Crystal record: NaC2Se2 (C2/m)

This crystal was modelled from RbC2O2 (C2/m) by replacing Rb by Na, then replacing O by Se.

PBEsol: plane-wave DFT (our DFT code), gave the structure
G0W0@PBEsol: many-body GW (VASP), at the PBEsol geometry
r2SCAN: meta-GGA DFT (our DFT code), relaxed for itself

Computing times, on virtual CPUs of a shared AMD EPYC server
Method | k-points | One run
PBEsol (our DFT code) | 4×4×7 | 40 s on 1 CPU
r2SCAN (our DFT code) | 4×4×7 | 36 s on 1 CPU
TASK (GPAW) | 4×4×7 | not given
TASK (VASP) | 4×4×7 | not given
DD-RSH-CAM (VASP) | 2×2×4 | not given
HSE06 (VASP) | 2×2×4 | not given
G0W0@PBEsol (VASP) | 2×2×4 | not given
evGW0@r2SCAN (VASP) | 2×2×2 | not given
One run is the wall time to compute the 10-atom cell from scratch, at fixed geometry with those k-points, plus any analysis of its bands, orbitals and charges, which differs between methods. One run of DD-RSH-CAM (VASP) leaves out the run for its permittivity.

The G0W0@PBEsol gap is rough, as its basis and k-mesh aren't fully converged. The formation energy's elemental references include diamond-cubic C.

Monoclinic, C2/m (No. 12), with a = 14.324 Å, b = 8.154 Å, c = 4.369 Å, β = 106.7°
C 8j (0.0528, 0.411, 0.055)
Se 8j (0.1532, 0.267, 0.159)
Na 4i (0.1725, 0, 0.679)

Na has 6 Se at 3.05 to 3.10 Å.

At 0 K, PBEsol finds almost no stiffness against one strain, though PBEsol in the program VASP finds no imaginary vibration at the zone centre. In PBEsol it is unstable against its elements.

Property | Method and value
Band gap (eV) | PBEsol gives 0.80, G0W0@PBEsol gives 1.74, r2SCAN gives 1.06
Formation energy (eV/atom) | PBEsol gives 0.150, r2SCAN gives 0.027
Volume per atom (Å³) | PBEsol gives 24.44, r2SCAN gives 25.06
Mean static permittivity | r2SCAN gives 9.1
Harmonic-mean hole mass (m_e) | PBEsol gives 0.34, r2SCAN gives 0.45
Mean electronic permittivity | r2SCAN gives 5.31

In PBEsol the gap is indirect; the valence edge is mainly Se p; the conduction edge is mainly C p and Se p. The self-consistent evGW0@r2SCAN in the program VASP gives a band gap of 2.04 eV. The machine-learned potential MACE-MPA-0 has no result, as it relaxes the crystal to another structure.